NbSnPtS6 (R3)

The starting structure is that of SnS2 (P-3m1), with 1/3 of the Sn replaced by Pt and 1/3 of the Sn replaced by Nb in one ordered arrangement.

Method
The geometry is from r2SCAN+rVV10 (our DFT code, 500 eV cutoff) under symmetry constraints. Single-point runs followed with the hybrid HSE06 (our DFT code) and the hybrid HISS+SOC (our DFT code). Values from rVV10 (our DFT code) follow a separate relaxation.

Computing times, on virtual CPUs of a shared AMD EPYC server
Method | k-points | One run
r2SCAN+rVV10 (our DFT code) | 6×6×6 | 92 s on 1 CPU
r2SCAN+rVV10 (VASP) | 6×6×6 | not given
rVV10 (our DFT code) | 6×6×6 | 59 s on 1 CPU
r2SCAN (our DFT code) | 6×6×6 | 53 s on 1 CPU
HSE06 (our DFT code) | 6×6×6 | 92 s on 6 CPUs
HISS+SOC (our DFT code) | 6×6×6 | 4.8 min on 16 CPUs
PBEsol+DMFT (w2dynamics) | 8×8×8 | not given
One run is the wall time to compute the 9-atom cell from scratch, at fixed geometry with those k-points, plus any analysis of its bands, orbitals and charges, which differs between methods. DMFT's k-points and times are for primitive cells, which can have fewer atoms, and one run covers its bands and all the iterations of its loop.

A machine-learned potential finds that this structure, once disturbed, distorts and gains at least 13 meV per atom. The formation energy's elemental references include the S8 molecule. HSE06 tends to make a metal's bands too wide and its moments too large, so a GGA is often nearer to measurement. HISS+SOC tends to make a metal's bands too wide and its moments too large, so a GGA is often nearer to measurement. HISS is a doubly range-separated hybrid on PBE, with exact exchange only at middle range. The density of states is a broadened average over interpolated bands, and can be 20% or more from the value at the Fermi level itself.

Structure
data_NbSnPtS6
_symmetry_space_group_name_H-M 'R3'
_symmetry_Int_Tables_number 146
_cell_length_a 6.253
_cell_length_b 6.253
_cell_length_c 17.129
_cell_angle_alpha 90
_cell_angle_beta 90
_cell_angle_gamma 120
loop_
_atom_site_label
_atom_site_fract_x
_atom_site_fract_y
_atom_site_fract_z
S1 0.3175 0.3145 0.0793
S2 0.367 0.004 0.2535
Nb1 0 0 0.68
Sn1 0 0 0.3221
Pt1 0 0 0.9995

Properties
Formation energy (eV/atom): r2SCAN+rVV10 gives −0.691, rVV10 gives −0.628
Volume per atom (Å³): r2SCAN+rVV10 gives 21.48, rVV10 gives 22.03
Density of states at E_F (states/eV per atom): r2SCAN+rVV10 gives 0.41, HSE06 gives 0.30, rVV10 gives 0.43, HISS+SOC gives 0.28

It has no band gap in r2SCAN+rVV10, and the states at the Fermi level are mainly Nb d and S p. It has none in HSE06 or HISS+SOC either. BEEF-vdW in the program VASP disagrees on the volume per atom, giving 23.78 Å³. Dynamical mean-field theory (PBEsol+DMFT in w2dynamics; U = 3 eV and J = 0.48 eV on Nb d; a static U of 3 eV on S p) describes the paramagnet at 600 K. Such results depend on U and J, and some true Mott insulators stay metals. The paramagnet is a Fermi liquid. It has a mass enhancement of 1.2 and no large unscreened d moment.